InGa5P2As4 (P3m1)

The starting structure is that of GaAs (P6_3mc), with 1/6 of the Ga replaced by In and 1/3 of the As replaced by P in one ordered arrangement.

How was it computed?
The geometry is from r2SCAN (VASP, 450 eV cutoff) under symmetry constraints. Single-point runs followed with the hybrid HSE06 (VASP). Values from PBEsol (VASP) follow a separate relaxation.

Computing times, on virtual CPUs of a shared Intel Xeon server
Method | k-points | One run
r2SCAN (VASP) | 9×9×2 | not given
PBEsol (VASP) | 9×9×2 | not given
rSCAN (GPAW) | 9×9×2 | 8.2 min on 2 CPUs
HSE06 (VASP) | 8×8×2 | not given
TPSSh (VASP) | 5×5×1 | not given
One run is the wall time to compute the 12-atom cell from scratch, at fixed geometry with those k-points, plus any analysis of its bands, orbitals and charges, which differs between methods. HSE06 (VASP) takes its exact exchange from every second k-point along each axis.

The formation energy's elemental references include orthorhombic P.

Where are the atoms?
{"space_group": "P3m1 (No. 156)", "abc_angstrom": [3.991, 3.991, 19.832], "angles": [90, 90, 120], "sites": [["P", "1b", 0.3333, 0.6667, 0.2956], ["P", "1a", 0, 0, 0.4535], ["Ga", "1a", 0, 0, 0.3336], ["Ga", "1b", 0.3333, 0.6667, 0.1759], ["Ga", "1a", 0, 0, 0.6572], ["Ga", "1b", 0.3333, 0.6667, 0.4911], ["Ga", "1a", 0, 0, 0.0095], ["As", "1a", 0, 0, 0.1336], ["As", "1b", 0.3333, 0.6667, 0.6154], ["As", "1a", 0, 0, 0.7803], ["As", "1b", 0.3333, 0.6667, 0.9676], ["In", "1b", 0.3333, 0.6667, 0.8349]]}

What does the calculation predict?
Property | r2SCAN | HSE06 | PBEsol
Band gap (eV) | 0.48 | 0.95 | 0.08
Formation energy (eV/atom) | −0.422 | n/a | −0.283
Volume per atom (Å³) | 22.79 | n/a | 22.65
Harmonic-mean electron mass (m_e) | 0.179 | n/a | n/a

In r2SCAN the gap is direct; the valence edge is mainly As p; the conduction edge is mainly Ga s and P s.

What is known of its stability?
At 0 K, the machine-learned potential MACE-MPA-0 finds no imaginary vibration in a supercell of 48 atoms.